Relaxed structures: TiMoN2

One point defect at a time was put into TiMoN2: N vacancy (site 1 of 4); N vacancy (site 4 of 4); Mo vacancy (site 1 of 2). The perfect cell has 32 atoms. Its lattice was held, and the atoms relaxed.

TiMoN2 (P3m1), relaxed in PBEsol (Quantum ESPRESSO):
{"group": "P3m1", "cell": {"a": 2.843, "c": 11.015}, "sites": [["Mo", "1a", 0, 0, 0.253], ["Mo", "1a", 0, 0, 0.9957], ["N", "1b", "1/3", "2/3", 0.623], ["N", "1b", "1/3", "2/3", 0.8706], ["N", "1c", "2/3", "1/3", 0.1306], ["N", "1c", "2/3", "1/3", 0.377], ["Ti", "1a", 0, 0, 0.5036], ["Ti", "1a", 0, 0, 0.7465]]}

A neutral N vacancy (site 1 of 4) in TiMoN2 (P3m1), 32-atom cell, relaxed in PBEsol (Quantum ESPRESSO):
{"group": "P3m1", "cell": {"a": 5.685, "c": 11.015}, "sites": [["Mo", "1b", "1/3", "2/3", 0.0033], ["Mo", "1b", "1/3", "2/3", 0.7474], ["Mo", "3d", 0.3253, 0.1626, 0.0046], ["Mo", "3d", 0.3333, 0.1667, 0.7473], ["N", "1a", 0, 0, 0.1352], ["N", "1c", "2/3", "1/3", 0.6211], ["N", "1c", "2/3", "1/3", 0.8708], ["N", "3d", 0.0002, 0.5001, 0.1287], ["N", "3d", 0.1666, 0.3332, 0.8695], ["N", "3d", 0.1667, 0.3335, 0.6221], ["N", "3d", 0.5, 0.0001, 0.3764], ["Ti", "1b", "1/3", "2/3", 0.2537], ["Ti", "1b", "1/3", "2/3", 0.4967], ["Ti", "3d", 0.3411, 0.1706, 0.4985], ["Ti", "3d", 0.343, 0.1715, 0.2513]]}

A neutral N vacancy (site 4 of 4) in TiMoN2 (P3m1), 32-atom cell, relaxed in PBEsol (Quantum ESPRESSO):
{"group": "P3m1", "cell": {"a": 5.685, "c": 11.015}, "sites": [["Mo", "1b", "1/3", "2/3", 0.0056], ["Mo", "1b", "1/3", "2/3", 0.7471], ["Mo", "3d", 0.3325, 0.1663, 0.7466], ["Mo", "3d", 0.3448, 0.1724, 0.0014], ["N", "1a", 0, 0, 0.3722], ["N", "1c", "2/3", "1/3", 0.6231], ["N", "1c", "2/3", "1/3", 0.8713], ["N", "3d", 0.1662, 0.3324, 0.8702], ["N", "3d", 0.1665, 0.333, 0.6223], ["N", "3d", 0.5002, 0.0004, 0.13], ["N", "3d", 0.5005, 0.0009, 0.3772], ["Ti", "1b", "1/3", "2/3", 0.2542], ["Ti", "1b", "1/3", "2/3", 0.4966], ["Ti", "3d", 0.3306, 0.1653, 0.4965], ["Ti", "3d", 0.341, 0.1705, 0.256]]}

A neutral Mo vacancy (site 1 of 2) in TiMoN2 (P3m1), 32-atom cell, relaxed in PBEsol (Quantum ESPRESSO):
{"group": "P3m1", "cell": {"a": 5.685, "c": 11.015}, "sites": [["Mo", "1a", 0, 0, 0.9903], ["Mo", "3d", 0.0103, 0.5052, 0.003], ["Mo", "3d", 0.5021, 0.0042, 0.7464], ["N", "1b", "1/3", "2/3", 0.6269], ["N", "1b", "1/3", "2/3", 0.8652], ["N", "1c", "2/3", "1/3", 0.1268], ["N", "1c", "2/3", "1/3", 0.3786], ["N", "3d", 0.1658, 0.3316, 0.3802], ["N", "3d", 0.1664, 0.3328, 0.13], ["N", "3d", 0.3375, 0.1687, 0.8721], ["N", "3d", 0.3506, 0.1753, 0.6146], ["Ti", "1a", 0, 0, 0.2573], ["Ti", "1a", 0, 0, 0.5194], ["Ti", "3d", 0.5002, 0.0003, 0.2536], ["Ti", "3d", 0.5015, 0.003, 0.4962]]}
